Relaxed structures: KNaCd2BiSb

In KNaCd2BiSb, a fraction x of the Cd atoms was replaced by Zn. Every composition used one cell of 12 atoms with 4 of these sites, and the atoms and the lattice relaxed.

KNaCd2BiSb (Cm), relaxed in r2SCAN (VASP):
{"group": "Cm", "cell": {"a": 8.483, "b": 4.904, "c": 8.88, "beta": 90.06}, "sites": [["Bi", "2a", 0.3332, 0, 0.736], ["Cd", "2a", 0.1666, 0.5, 0.6493], ["Cd", "2a", 0.3334, 0, 0.336], ["K", "2a", 0.5, 0.5, 0.0034], ["Na", "2a", 0.5, 0.5, 0.5023], ["Sb", "2a", 0.1668, 0.5, 0.273]]}

KNaCd2BiSb (Cm), relaxed in PBEsol (VASP):
{"group": "Cm", "cell": {"a": 8.429, "b": 4.874, "c": 8.716, "beta": 90.09}, "sites": [["Bi", "2a", 0.3332, 0, 0.7371], ["Cd", "2a", 0.1666, 0.5, 0.6453], ["Cd", "2a", 0.3334, 0, 0.3423], ["K", "2a", 0.4999, 0.5, 0.0047], ["Na", "2a", 0, 0, 0.5004], ["Sb", "2a", 0.1668, 0.5, 0.2701]]}

K2Na2ZnCd3Bi2Sb2 (Cm), relaxed in PBEsol (VASP):
{"group": "Cm", "cell": {"a": 19.823, "b": 4.732, "c": 8.282, "beta": 113.45}, "sites": [["Bi", "2a", 0.3615, 0, 0.6832], ["Bi", "2a", 0.3768, 0.5, 0.2334], ["Cd", "2a", 0.1797, 0, 0.5082], ["Cd", "2a", 0.3008, 0.5, 0.4733], ["Cd", "2a", 0.3572, 0, 0.0249], ["K", "2a", 0.0083, 0.5, 0.5076], ["K", "2a", 0.499, 0.5, 0.9943], ["Na", "2a", 0.2456, 0, 0.2038], ["Na", "2a", 0.2579, 0.5, 0.8064], ["Sb", "2a", 0.1344, 0, 0.803], ["Sb", "2a", 0.1352, 0.5, 0.288], ["Zn", "2a", 0.1436, 0.5, 0.974]]}

KNaZnCdBiSb (Cm), relaxed in r2SCAN (VASP):
{"group": "Cm", "cell": {"a": 8.188, "b": 4.735, "c": 9.287, "beta": 90.0}, "sites": [["Bi", "2a", 0.3329, 0, 0.7482], ["Cd", "2a", 0.1664, 0.5, 0.6623], ["K", "2a", 0.4993, 0.5, 0.0028], ["Na", "2a", 0.0003, 0, 0.5046], ["Sb", "2a", 0.1671, 0.5, 0.2863], ["Zn", "2a", 0.3339, 0, 0.2959]]}

KNaZnCdBiSb (Cm), relaxed in PBEsol (VASP):
{"group": "Cm", "cell": {"a": 8.168, "b": 4.713, "c": 9.07, "beta": 90.03}, "sites": [["Bi", "2a", 0.1665, 0.5, 0.7476], ["Cd", "2a", 0.3336, 0, 0.6542], ["K", "2a", 0.4997, 0.5, 0.0042], ["Na", "2a", 0.0001, 0, 0.5029], ["Sb", "2a", 0.3335, 0, 0.2867], ["Zn", "2a", 0.1666, 0.5, 0.3044]]}

K2Na2Zn3CdBi2Sb2 (Cm), relaxed in PBEsol (VASP):
{"group": "Cm", "cell": {"a": 20.256, "b": 4.602, "c": 8.031, "beta": 112.88}, "sites": [["Bi", "2a", 0.3707, 0, 0.7059], ["Bi", "2a", 0.3718, 0.5, 0.2092], ["Cd", "2a", 0.3138, 0.5, 0.4883], ["K", "2a", 0.0006, 0.5, 0.5027], ["K", "2a", 0.002, 0, 0.002], ["Na", "2a", 0.2503, 0, 0.2115], ["Na", "2a", 0.256, 0.5, 0.7896], ["Sb", "2a", 0.1337, 0, 0.797], ["Sb", "2a", 0.1467, 0.5, 0.3117], ["Zn", "2a", 0.1437, 0.5, 0.9739], ["Zn", "2a", 0.1551, 0, 0.4889], ["Zn", "2a", 0.3555, 0, 0.0193]]}

KNaZn2BiSb (Cm), relaxed in r2SCAN (VASP):
{"group": "Cm", "cell": {"a": 7.903, "b": 4.566, "c": 9.711, "beta": 90.02}, "sites": [["Bi", "2a", 0.3335, 0, 0.2633], ["K", "2a", 0.4994, 0.5, 0.996], ["Na", "2a", 0.0001, 0, 0.5001], ["Sb", "2a", 0.1666, 0.5, 0.7274], ["Zn", "2a", 0.1673, 0.5, 0.3009], ["Zn", "2a", 0.3332, 0, 0.7122]]}

KNaZn2BiSb (Cm), relaxed in PBEsol (VASP):
{"group": "Cm", "cell": {"a": 7.879, "b": 4.557, "c": 9.485, "beta": 90.06}, "sites": [["Bi", "2a", 0.3333, 0, 0.7364], ["K", "2a", 0.4999, 0.5, 0.005], ["Na", "2a", 0.0001, 0, 0.5005], ["Sb", "2a", 0.1666, 0.5, 0.2749], ["Zn", "2a", 0.167, 0.5, 0.688], ["Zn", "2a", 0.3331, 0, 0.2952]]}
